Crystal record: ZrWSi (Fmmm)

This crystal was modelled from HfWSi (Fmmm; itself made from Ta2Si by substitution) by replacing Hf by Zr.

r2SCAN: meta-GGA DFT, gave the structure
HSE06: hybrid DFT, relaxed for itself

Computing times, on virtual CPUs of a shared AMD EPYC server
Method | k-points | One run
r2SCAN | 10×10×10 | 85 s on 1 CPU
r2SCAN+SOC | 10×10×10 | 1.8 min on 2 CPUs
HSE06 | 8×8×8 | 50 s on 6 CPUs
One run is the wall time to compute the 6-atom cell from scratch, at fixed geometry with those k-points, plus any analysis of its bands, orbitals and charges, which differs between methods.

The plasma energy is the unscreened one, from the bands' slopes on the Fermi surface, which was sampled on a fine grid of its own, and not on the k-mesh. It is not the plasmon's energy, which is shifted by transitions between bands. Among metals that have been measured, Drude fits to optical data mostly come within 10% of such values for simple and noble metals. They are up to about 40% lower for transition metals and their compounds, and lower still for strongly correlated ones. The mean over directions is a root mean square. Spin-orbit coupling can matter with W: in tests on metals with 5d elements, it lowered the plasma energy by 5% typically and 17% at most. The resistivity is only the part that phonons cause in a perfect, ordered crystal, by the Boltzmann equation with harmonic phonons and no thermal expansion. In tests, half of 74 compounds measured 1.1 to 2 times r2SCAN's value, or 1.2 to 2.1 times PBEsol's, in part from their defects. A quarter measured more, carbides often several times as much, and a few about a third less than was computed. Spin-orbit coupling is left out, and can matter with W: in tests with Ta, W, Re, Ir and Pt, leaving it out put the resistivity 4 to 36% low. The mean over directions is the inverse of the mean conductivity, and is near a polycrystal's value. HSE06 tends to make a metal's bands too wide and its moments too large, so a GGA is often nearer to measurement.

Formation energy (eV/atom): r2SCAN gives −0.450, HSE06 gives −0.458
Volume per atom (Å³): r2SCAN gives 16.30, HSE06 gives 16.19
Resistivity from phonons at 300 K (mean over directions), in μΩ cm: r2SCAN gives 56.0
Drude plasma energy (mean over directions), in eV: r2SCAN gives 3.61

It has no band gap in r2SCAN, and the states at the Fermi level are mainly W d and Zr d. It has none in HSE06 either.

At 0 K, r2SCAN finds no imaginary vibration in a supercell of 162 atoms.

The crystal is orthorhombic (Fmmm). Its primitive cell in POSCAR format:
ZrWSi
1.0
0 4.2264 4.5095
2.5654 0 4.5095
2.5654 4.2264 0
Si Zr W
2 2 2
Direct
0.25 0.25 0.25
0.75 0.75 0.75
0.3388 0.6612 0.3388
0.6612 0.3388 0.6612
0.1598 0.1598 0.8402
0.8402 0.8402 0.1598